Relaxed structures: SnS

Films of SnS with (100) faces were cut to different thicknesses. Each has the bulk's composition, and bare surfaces. The in-plane lattice was held at the bulk's, and all atoms relaxed.

SnS (I4/m), relaxed in HSE06:
{"group": "I4/m", "cell": {"a": 11.482, "c": 3.76}, "sites": [["S", "8h", 0.1395, 0.6675, 0], ["Sn", "8h", 0.1084, 0.2198, 0]]}

SnS (I4/m), relaxed in r2SCAN:
{"group": "I4/m", "cell": {"a": 11.385, "c": 3.754}, "sites": [["S", "8h", 0.1374, 0.6657, 0], ["Sn", "8h", 0.1054, 0.2205, 0]]}

SnS (I4/m), relaxed in r2SCAN+rVV10:
{"group": "I4/m", "cell": {"a": 11.189, "c": 3.728}, "sites": [["S", "8h", 0.1359, 0.6634, 0], ["Sn", "8h", 0.1028, 0.2187, 0]]}

The (100) surface of SnS (I4/m), 5.5 Å film, relaxed in HSE06:
8
Lattice="3.7636 0 0 0 11.5011 0 0 0 16.2771" pbc="T T F"
Sn 0 2.391 6.603
S 0 7.638 6.926
S 1.882 4.093 7.171
Sn 0 10.171 7.697
Sn 1.882 7.081 8.58
S 0 1.658 9.106
S 1.882 9.614 9.351
Sn 1.882 3.36 9.674

The (100) surface of SnS (I4/m), 5.5 Å film, relaxed in PBEsol:
8
Lattice="3.7279 0 0 0 11.0857 0 0 0 16.2771" pbc="T T F"
Sn 0 2.2 6.638
S 0 7.378 6.856
S 1.864 3.974 7.121
Sn 0 9.885 7.785
Sn 1.864 6.743 8.492
S 0 1.569 9.156
S 1.864 9.25 9.421
Sn 1.864 3.343 9.64

The (100) surface of SnS (I4/m), 5.5 Å film, relaxed in r2SCAN:
8
Lattice="3.7567 0 0 0 11.3944 0 0 0 16.2771" pbc="T T F"
Sn 0 2.404 6.586
S 0 7.512 6.953
S 1.878 4.1 7.205
Sn 0 10.081 7.645
Sn 1.878 7.01 8.632
S 0 1.597 9.072
S 1.878 9.579 9.324
Sn 1.878 3.293 9.692

The (100) surface of SnS (I4/m), 5.5 Å film, relaxed in r2SCAN+rVV10:
8
Lattice="3.7281 0 0 0 11.1874 0 0 0 16.2771" pbc="T T F"
Sn 0 2.334 6.588
S 0 7.36 6.946
S 1.864 4.044 7.201
Sn 0 9.925 7.647
Sn 1.864 6.856 8.63
S 0 1.55 9.076
S 1.864 9.421 9.331
Sn 1.864 3.259 9.689

The (100) surface of SnS (I4/m), 11.1 Å film, relaxed in HSE06:
16
Lattice="3.7636 0 0 0 11.5011 0 0 0 21.8184" pbc="T T F"
Sn 0 2.443 6.545
S 0 7.604 6.813
S 1.882 4.106 7.105
Sn 0 10.11 7.68
Sn 1.882 6.912 8.413
S 0 1.603 9.036
S 1.882 9.521 9.335
Sn 1.882 3.237 9.732
Sn 1.882 8.264 12.086
S 1.882 1.98 12.483
S 0 9.899 12.782
Sn 1.882 4.589 13.406
Sn 0 1.391 14.138
S 1.882 7.395 14.714
S 0 3.897 15.005
Sn 0 9.058 15.273

The (100) surface of SnS (I4/m), 11.1 Å film, relaxed in PBEsol:
16
Lattice="3.7279 0 0 0 11.0857 0 0 0 21.8184" pbc="T T F"
Sn 0 2.296 6.652
S 0 7.323 6.866
S 1.864 3.998 7.165
Sn 0 9.826 7.77
Sn 1.864 6.602 8.471
S 0 1.482 9.141
S 1.864 9.24 9.44
Sn 1.864 3.152 9.836
Sn 1.864 7.934 11.983
S 1.864 1.846 12.378
S 0 9.604 12.677
Sn 1.864 4.484 13.347
Sn 0 1.26 14.048
S 1.864 7.088 14.654
S 0 3.762 14.952
Sn 0 8.79 15.166

The (100) surface of SnS (I4/m), 11.1 Å film, relaxed in r2SCAN:
16
Lattice="3.7567 0 0 0 11.3944 0 0 0 21.8184" pbc="T T F"
Sn 0 2.437 6.574
S 0 7.503 6.835
S 1.878 4.104 7.132
Sn 0 10.024 7.692
Sn 1.878 6.797 8.436
S 0 1.555 9.064
S 1.878 9.471 9.365
Sn 1.878 3.178 9.806
Sn 1.878 8.216 12.012
S 1.878 1.924 12.454
S 0 9.84 12.754
Sn 1.878 4.597 13.383
Sn 0 1.37 14.126
S 1.878 7.291 14.686
S 0 3.892 14.983
Sn 0 8.957 15.244

The (100) surface of SnS (I4/m), 11.1 Å film, relaxed in r2SCAN+rVV10:
16
Lattice="3.7281 0 0 0 11.1874 0 0 0 21.8184" pbc="T T F"
Sn 0 2.357 6.613
S 0 7.353 6.866
S 1.864 4.035 7.154
Sn 0 9.874 7.716
Sn 1.864 6.651 8.474
S 0 1.495 9.106
S 1.864 9.335 9.398
Sn 1.864 3.131 9.844
Sn 1.864 8.056 11.975
S 1.864 1.852 12.42
S 0 9.692 12.712
Sn 1.864 4.536 13.344
Sn 0 1.313 14.103
S 1.864 7.152 14.664
S 0 3.834 14.952
Sn 0 8.831 15.205

The (100) surface of SnS (I4/m), 16.6 Å film, relaxed in HSE06:
24
Lattice="3.7636 0 0 0 11.5011 0 0 0 27.3598" pbc="T T F"
Sn 0 2.441 6.45
S 0 7.605 6.724
S 1.882 4.104 7.019
Sn 0 10.114 7.565
Sn 1.882 6.94 8.337
S 0 1.609 8.941
S 1.882 9.534 9.222
Sn 1.882 3.248 9.621
Sn 1.882 8.3 12.037
S 1.882 1.937 12.396
S 0 9.904 12.73
Sn 1.882 4.525 13.366
Sn 0 1.226 13.994
S 1.882 7.348 14.63
S 0 3.813 14.963
Sn 0 8.952 15.323
Sn 0 2.502 17.739
S 0 7.718 18.138
S 1.882 4.142 18.419
Sn 0 10.312 19.023
Sn 1.882 7.138 19.795
S 0 1.646 20.341
S 1.882 9.647 20.635
Sn 1.882 3.309 20.91

The (100) surface of SnS (I4/m), 16.6 Å film, relaxed in PBEsol:
24
Lattice="3.7279 0 0 0 11.0857 0 0 0 27.3598" pbc="T T F"
Sn 0 2.289 6.649
S 0 7.323 6.865
S 1.864 3.992 7.178
Sn 0 9.83 7.746
Sn 1.864 6.631 8.485
S 0 1.483 9.141
S 1.864 9.249 9.418
Sn 1.864 3.159 9.813
Sn 1.864 7.96 12.024
S 1.864 1.827 12.388
S 0 9.59 12.718
Sn 1.864 4.436 13.355
Sn 0 1.107 14.004
S 1.864 7.038 14.642
S 0 3.716 14.972
Sn 0 8.668 15.335
Sn 0 2.383 17.547
S 0 7.38 17.942
S 1.864 4.06 18.218
Sn 0 9.997 18.875
Sn 1.864 6.798 19.614
S 0 1.551 20.182
S 1.864 9.306 20.495
Sn 1.864 3.254 20.711

The (100) surface of SnS (I4/m), 16.6 Å film, relaxed in r2SCAN:
24
Lattice="3.7567 0 0 0 11.3944 0 0 0 27.3598" pbc="T T F"
Sn 0 2.432 6.492
S 0 7.514 6.764
S 1.878 4.1 7.065
Sn 0 10.04 7.597
Sn 1.878 6.848 8.383
S 0 1.567 8.986
S 1.878 9.485 9.271
Sn 1.878 3.205 9.694
Sn 1.878 8.24 12.009
S 1.878 1.893 12.386
S 0 9.84 12.725
Sn 1.878 4.524 13.376
Sn 0 1.173 13.984
S 1.878 7.251 14.635
S 0 3.804 14.974
Sn 0 8.852 15.351
Sn 0 2.492 17.666
S 0 7.607 18.089
S 1.878 4.13 18.374
Sn 0 10.244 18.977
Sn 1.878 7.052 19.763
S 0 1.597 20.295
S 1.878 9.578 20.596
Sn 1.878 3.266 20.868

The (100) surface of SnS (I4/m), 16.6 Å film, relaxed in r2SCAN+rVV10:
24
Lattice="3.7281 0 0 0 11.1874 0 0 0 27.3598" pbc="T T F"
Sn 0 2.349 6.58
S 0 7.357 6.843
S 1.864 4.029 7.137
Sn 0 9.881 7.673
Sn 1.864 6.691 8.468
S 0 1.504 9.077
S 1.864 9.339 9.355
Sn 1.864 3.154 9.782
Sn 1.864 8.065 12.007
S 1.864 1.831 12.392
S 0 9.677 12.712
Sn 1.864 4.474 13.359
Sn 0 1.12 14.001
S 1.864 7.104 14.648
S 0 3.762 14.968
Sn 0 8.716 15.353
Sn 0 2.44 17.578
S 0 7.442 18.005
S 1.864 4.089 18.283
Sn 0 10.09 18.892
Sn 1.864 6.9 19.687
S 0 1.565 20.223
S 1.864 9.424 20.517
Sn 1.864 3.245 20.78
